LiRh2Mg (Fm-3m)

This crystal was derived from MnRh2Al (Fm-3m) by replacing Mn by Li, then replacing Al by Mg.

The geometry is from r2SCAN (our DFT code, 500 eV cutoff) under symmetry constraints. Single-point runs followed with all-electron PBEsol+SOC (FLEUR). Values from the hybrid HSE06 (our DFT code) and PBEsol (our DFT code) follow a separate relaxation.

Computing times, on virtual CPUs of a shared AMD EPYC server
Method | k-points | One run
r2SCAN (our DFT code) | 11×11×11 | 22 s on 1 CPU
r2SCAN (GPAW) | 11×11×11 | not given
PBEsol (our DFT code) | 11×11×11 | 17 s on 1 CPU
PBEsol+SOC (FLEUR) | 11×11×11 | not given
r2SCAN (our DFT code, second run) | 11×11×11 | 14 s on 1 CPU
HSE06 (our DFT code) | 9×9×9 | 26 s on 4 CPUs
RPA@r2SCAN (VASP) | n/a | not given
PBEsol+DMFT (w2dynamics) | 18×18×18 | not given
One run is the wall time to compute the 4-atom cell from scratch, at fixed geometry with those k-points, plus any analysis of its bands, orbitals and charges, which differs between methods. The RPA's time for a cell covers about twenty starts of its program, on the primitive cell and several k-meshes, which count as one run. DMFT's k-points and times are for primitive cells, which can have fewer atoms, and one run covers its bands and all the iterations of its loop.

A machine-learned potential finds that this structure, once disturbed, distorts and gains at least 12 meV per atom. The Fermi velocity is from interpolated bands, which at times puts it 10 to 20% too low. HSE06 tends to make a metal's bands too wide and its moments too large, so a GGA is often nearer to measurement. The density of states is a broadened average over interpolated bands, and can be 20% or more from the value at the Fermi level itself.

The crystal is cubic, Fm-3m (No. 225), with a = 6.020 Å. Its sites are Mg 4b (0, 0, 1/2); Li 4a (0, 0, 0); Rh 8c (1/4, 1/4, 1/4).

At 0 K, r2SCAN finds no imaginary vibration at the zone centre, though the machine-learned potential PET-OMat-S finds it unstable, with imaginary vibration in a supercell of 32 atoms (down to 65i cm⁻¹). The RPA's numerical error is about 5 meV per atom in a crystal with a clear gap and 15 in one without, or at times three times that, so it doesn't resolve smaller differences. In RPA@r2SCAN (VASP), at the r2SCAN geometry, this crystal's formation energy from the elements is −0.135 eV/atom.

Property | Method and value
Formation energy (eV/atom) | r2SCAN gives −0.162, HSE06 gives −0.287, PBEsol gives −0.090
Volume per atom (Å³) | r2SCAN gives 13.64, HSE06 gives 13.57, PBEsol gives 13.48
Bulk modulus (GPa) | HSE06 gives 115, PBEsol gives 116
Density of states at E_F (states/eV per atom) | r2SCAN gives 0.98, HSE06 gives 0.41, PBEsol gives 1.09, PBEsol+SOC gives 1.08
Shear modulus (GPa) | HSE06 gives 49, PBEsol gives 30
Highest phonon at Γ (cm⁻¹) | r2SCAN gives 412, HSE06 gives 411, PBEsol gives 422
Mean Fermi velocity (10⁵ m/s) | r2SCAN gives 4.0, HSE06 gives 7.5, PBEsol gives 3.7, PBEsol+SOC gives 3.6

It has no band gap in r2SCAN, and the states at the Fermi level are mainly Rh d. It has none in HSE06 either. Dynamical mean-field theory (PBEsol+DMFT in w2dynamics; U = 4.5 eV and J = 0.67 eV on Rh d) describes the paramagnet at 600 K. Such results depend on U and J. The paramagnet is a Fermi liquid. It has a mass enhancement of 1.3 and no large unscreened d moment.